Relaxed structures: TiTaSi4

One point defect at a time was put into TiTaSi4: Ti vacancy; Ta vacancy; Si-on-Ta antisite. The perfect cell has 48 atoms. Its lattice was held, and the atoms relaxed.

A neutral Ti vacancy in TiTaSi4 (F222), 48-atom cell, relaxed in r2SCAN (doubtful: the result may have an error that comes from the set-up or the analysis):
{"group": "F222", "cell": {"a": 9.567, "b": 16.584, "c": 17.178}, "sites": [["Si", "8f", 0, 0.1718, 0.5], ["Si", "8f", 0, 0.1731, 0], ["Si", "8i", 0.25, 0.1717, 0.75], ["Si", "8i", 0.25, 0.1728, 0.25], ["Si", "16k", 0.0018, 0.0769, 0.7498], ["Si", "16k", 0.1166, 0.0387, 0.6207], ["Si", "16k", 0.1241, 0.2052, 0.1242], ["Si", "16k", 0.1243, 0.2046, 0.6246], ["Si", "16k", 0.1248, 0.0448, 0.1255], ["Si", "16k", 0.2476, 0.0768, 0.4991], ["Ta", "16k", 0.1266, 0.1259, 0.3739], ["Ta", "16k", 0.1271, 0.124, 0.8756], ["Ti", "4a", 0, 0, 0], ["Ti", "8h", 0.25, 0.25, 0.5007], ["Ti", "8i", 0.25, 0.0005, 0.75], ["Ti", "8j", 0.0006, 0.25, 0.75]]}

A neutral Ti vacancy in TiTaSi4 (F222), 48-atom cell, relaxed in PBEsol (doubtful: the result may have an error that comes from the set-up or the analysis):
{"group": "F222", "cell": {"a": 9.54, "b": 16.482, "c": 17.151}, "sites": [["Si", "8f", 0, 0.0781, 0], ["Si", "8f", 0, 0.0791, 0.5], ["Si", "8i", 0.25, 0.0775, 0.75], ["Si", "8i", 0.25, 0.0796, 0.25], ["Si", "16k", 0.002, 0.1721, 0.249], ["Si", "16k", 0.1251, 0.2057, 0.8756], ["Si", "16k", 0.1256, 0.0448, 0.3746], ["Si", "16k", 0.1259, 0.0442, 0.8743], ["Si", "16k", 0.1331, 0.2113, 0.3705], ["Si", "16k", 0.2481, 0.1724, 0.4997], ["Ta", "16k", 0.1229, 0.126, 0.6256], ["Ta", "16k", 0.1235, 0.1241, 0.1239], ["Ti", "4d", 0.25, 0.25, 0.75], ["Ti", "8e", 0.2494, 0, 0.5], ["Ti", "8f", 0, 0.2495, 0.5], ["Ti", "8g", 0, 0, 0.2506]]}

A neutral Ta vacancy in TiTaSi4 (F222), 48-atom cell, relaxed in r2SCAN:
{"group": "F222", "cell": {"a": 9.567, "b": 16.584, "c": 17.178}, "sites": [["Si", "8f", 0, 0.0816, 0], ["Si", "8f", 0, 0.0816, 0.5], ["Si", "8i", 0.25, 0.08, 0.75], ["Si", "8i", 0.25, 0.081, 0.25], ["Si", "16k", 0.0035, 0.1703, 0.2506], ["Si", "16k", 0.1247, 0.2021, 0.6247], ["Si", "16k", 0.1256, 0.0503, 0.1254], ["Si", "16k", 0.126, 0.0475, 0.6258], ["Si", "16k", 0.1354, 0.2111, 0.1305], ["Si", "16k", 0.248, 0.1701, 0.0001], ["Ta", "4d", 0.25, 0.25, 0.75], ["Ta", "8e", 0.2491, 0, 0], ["Ta", "8f", 0, 0.2495, 0], ["Ta", "8g", 0, 0, 0.2492], ["Ti", "16k", 0.1228, 0.1265, 0.8744], ["Ti", "16k", 0.123, 0.1235, 0.376]]}

A neutral Ta vacancy in TiTaSi4 (F222), 48-atom cell, relaxed in PBEsol:
{"group": "F222", "cell": {"a": 9.54, "b": 16.482, "c": 17.151}, "sites": [["Si", "8f", 0, 0.0821, 0], ["Si", "8f", 0, 0.0821, 0.5], ["Si", "8i", 0.25, 0.0805, 0.75], ["Si", "8i", 0.25, 0.0828, 0.25], ["Si", "16k", 0.0032, 0.1696, 0.2508], ["Si", "16k", 0.1247, 0.203, 0.6245], ["Si", "16k", 0.1257, 0.0492, 0.1254], ["Si", "16k", 0.1259, 0.0467, 0.6258], ["Si", "16k", 0.1351, 0.2114, 0.1309], ["Si", "16k", 0.2478, 0.1696, 0.0004], ["Ta", "4d", 0.25, 0.25, 0.75], ["Ta", "8e", 0.2492, 0, 0], ["Ta", "8f", 0, 0.2494, 0], ["Ta", "8g", 0, 0, 0.2493], ["Ti", "16k", 0.1227, 0.1264, 0.8743], ["Ti", "16k", 0.123, 0.1236, 0.3761]]}

A neutral Si-on-Ta antisite in TiTaSi4 (F222), 48-atom cell, relaxed in r2SCAN:
{"group": "F222", "cell": {"a": 9.567, "b": 16.584, "c": 17.178}, "sites": [["Si", "4c", 0.25, 0.25, 0.25], ["Si", "8f", 0, 0.0804, 0.5], ["Si", "8f", 0, 0.0811, 0], ["Si", "8i", 0.25, 0.0763, 0.25], ["Si", "8i", 0.25, 0.0799, 0.75], ["Si", "16k", 0.003, 0.1676, 0.7499], ["Si", "16k", 0.1253, 0.0482, 0.6251], ["Si", "16k", 0.1256, 0.2017, 0.6245], ["Si", "16k", 0.1259, 0.0498, 0.1249], ["Si", "16k", 0.1281, 0.206, 0.1265], ["Si", "16k", 0.2493, 0.1701, 0.9999], ["Ta", "4d", 0.25, 0.25, 0.75], ["Ta", "8e", 0.25, 0, 0.5], ["Ta", "8f", 0, 0.2497, 0], ["Ta", "8g", 0, 0, 0.2493], ["Ti", "16k", 0.1237, 0.1252, 0.3748], ["Ti", "16k", 0.1238, 0.1256, 0.8751]]}

A neutral Si-on-Ta antisite in TiTaSi4 (F222), 48-atom cell, relaxed in PBEsol:
{"group": "F222", "cell": {"a": 9.54, "b": 16.482, "c": 17.151}, "sites": [["Si", "4c", 0.25, 0.25, 0.25], ["Si", "8f", 0, 0.0811, 0.5], ["Si", "8f", 0, 0.0816, 0], ["Si", "8i", 0.25, 0.0779, 0.25], ["Si", "8i", 0.25, 0.0804, 0.75], ["Si", "16k", 0.0028, 0.1672, 0.7498], ["Si", "16k", 0.1253, 0.0472, 0.6252], ["Si", "16k", 0.1256, 0.2027, 0.6245], ["Si", "16k", 0.1258, 0.0487, 0.1249], ["Si", "16k", 0.128, 0.2066, 0.1264], ["Si", "16k", 0.2493, 0.1695, 0], ["Ta", "4d", 0.25, 0.25, 0.75], ["Ta", "8e", 0.25, 0, 0], ["Ta", "8f", 0, 0.2497, 0], ["Ta", "8g", 0, 0, 0.2493], ["Ti", "16k", 0.1236, 0.125, 0.375], ["Ti", "16k", 0.1237, 0.1255, 0.875]]}
